Relaxed structures: VPd3

In VPd3, one Pd atom in 24 was replaced by Cd or Sn. All runs used one cell of 32 atoms, in which the atoms and the lattice relaxed.

VPd3 (Pm-3m), spin-polarized, not the ground state, relaxed in HSE03 (doubtful):
{"group": "Pm-3m", "cell": {"a": 3.909}, "sites": [["Pd", "3c", 0, 0.5, 0.5], ["V", "1a", 0, 0, 0]]}

Cd substituting for Pd in VPd3 (Pm-3m), 1 in 24, spin-polarized, not the ground state, relaxed in r2SCAN:
{"group": "P4/mmm", "cell": {"a": 7.827, "c": 7.725}, "sites": [["Cd", "1a", 0, 0, 0], ["Pd", "1b", 0, 0, 0.5], ["Pd", "1c", 0.5, 0.5, 0], ["Pd", "1d", 0.5, 0.5, 0.5], ["Pd", "2e", 0, 0.5, 0.5], ["Pd", "2f", 0, 0.5, 0], ["Pd", "8s", 0, 0.2519, 0.2487], ["Pd", "8t", 0.2503, 0.5, 0.2517], ["V", "4j", 0.2602, 0.2602, 0], ["V", "4k", 0.2487, 0.2487, 0.5]]}

Cd substituting for Pd in VPd3 (Pm-3m), 1 in 24, spin-polarized, not the ground state, relaxed in PBEsol:
{"group": "P4/mmm", "cell": {"a": 7.734, "c": 7.641}, "sites": [["Cd", "1a", 0, 0, 0], ["Pd", "1b", 0, 0, 0.5], ["Pd", "1c", 0.5, 0.5, 0], ["Pd", "1d", 0.5, 0.5, 0.5], ["Pd", "2e", 0, 0.5, 0.5], ["Pd", "2f", 0, 0.5, 0], ["Pd", "8s", 0, 0.252, 0.2499], ["Pd", "8t", 0.25, 0.5, 0.2515], ["V", "4j", 0.2602, 0.2602, 0], ["V", "4k", 0.2486, 0.2486, 0.5]]}

Cd substituting for Pd in VPd3 (Pm-3m), 1 in 24, spin-polarized, not the ground state, relaxed in HSE03:
{"group": "P4/mmm", "cell": {"a": 7.888, "c": 7.714}, "sites": [["Cd", "1a", 0, 0, 0], ["Pd", "1b", 0, 0, 0.5], ["Pd", "1c", 0.5, 0.5, 0], ["Pd", "1d", 0.5, 0.5, 0.5], ["Pd", "2e", 0, 0.5, 0.5], ["Pd", "2f", 0, 0.5, 0], ["Pd", "8s", 0, 0.2518, 0.2488], ["Pd", "8t", 0.2496, 0.5, 0.2524], ["V", "4j", 0.2609, 0.2609, 0], ["V", "4k", 0.2491, 0.2491, 0.5]]}

Cd substituting for Pd in VPd3 (Pm-3m), 1 in 24, spin-polarized, not the ground state, relaxed in HSE06:
{"group": "P4/mmm", "cell": {"a": 7.883, "c": 7.711}, "sites": [["Cd", "1a", 0, 0, 0], ["Pd", "1b", 0, 0, 0.5], ["Pd", "1c", 0.5, 0.5, 0], ["Pd", "1d", 0.5, 0.5, 0.5], ["Pd", "2e", 0, 0.5, 0.5], ["Pd", "2f", 0, 0.5, 0], ["Pd", "8s", 0, 0.2518, 0.2487], ["Pd", "8t", 0.2496, 0.5, 0.2524], ["V", "4j", 0.261, 0.261, 0], ["V", "4k", 0.2492, 0.2492, 0.5]]}

Sn substituting for Pd in VPd3 (Pm-3m), 1 in 24, spin-polarized, not the ground state, relaxed in r2SCAN:
{"group": "P4/mmm", "cell": {"a": 7.851, "c": 7.701}, "sites": [["Pd", "1b", 0, 0, 0.5], ["Pd", "1c", 0.5, 0.5, 0], ["Pd", "1d", 0.5, 0.5, 0.5], ["Pd", "2e", 0, 0.5, 0.5], ["Pd", "2f", 0, 0.5, 0], ["Pd", "8s", 0, 0.2519, 0.2472], ["Pd", "8t", 0.2505, 0.5, 0.2521], ["Sn", "1a", 0, 0, 0], ["V", "4j", 0.2628, 0.2628, 0], ["V", "4k", 0.2496, 0.2496, 0.5]]}

Sn substituting for Pd in VPd3 (Pm-3m), 1 in 24, spin-polarized, not the ground state, relaxed in PBEsol:
{"group": "P4/mmm", "cell": {"a": 7.756, "c": 7.635}, "sites": [["Pd", "1b", 0, 0, 0.5], ["Pd", "1c", 0.5, 0.5, 0], ["Pd", "1d", 0.5, 0.5, 0.5], ["Pd", "2e", 0, 0.5, 0.5], ["Pd", "2f", 0, 0.5, 0], ["Pd", "8s", 0, 0.2519, 0.2487], ["Pd", "8t", 0.2503, 0.5, 0.252], ["Sn", "1a", 0, 0, 0], ["V", "4j", 0.2627, 0.2627, 0], ["V", "4k", 0.2495, 0.2495, 0.5]]}

Sn substituting for Pd in VPd3 (Pm-3m), 1 in 24, spin-polarized, not the ground state, relaxed in HSE03:
{"group": "P4/mmm", "cell": {"a": 7.892, "c": 7.713}, "sites": [["Pd", "1b", 0, 0, 0.5], ["Pd", "1c", 0.5, 0.5, 0], ["Pd", "1d", 0.5, 0.5, 0.5], ["Pd", "2e", 0, 0.5, 0.5], ["Pd", "2f", 0, 0.5, 0], ["Pd", "8s", 0, 0.2513, 0.2453], ["Pd", "8t", 0.2504, 0.5, 0.252], ["Sn", "1a", 0, 0, 0], ["V", "4j", 0.2637, 0.2637, 0], ["V", "4k", 0.2497, 0.2497, 0.5]]}

Sn substituting for Pd in VPd3 (Pm-3m), 1 in 24, spin-polarized, not the ground state, relaxed in HSE06:
{"group": "P4/mmm", "cell": {"a": 7.887, "c": 7.707}, "sites": [["Pd", "1b", 0, 0, 0.5], ["Pd", "1c", 0.5, 0.5, 0], ["Pd", "1d", 0.5, 0.5, 0.5], ["Pd", "2e", 0, 0.5, 0.5], ["Pd", "2f", 0, 0.5, 0], ["Pd", "8s", 0, 0.2513, 0.2451], ["Pd", "8t", 0.2504, 0.5, 0.252], ["Sn", "1a", 0, 0, 0], ["V", "4j", 0.2638, 0.2638, 0], ["V", "4k", 0.2497, 0.2497, 0.5]]}
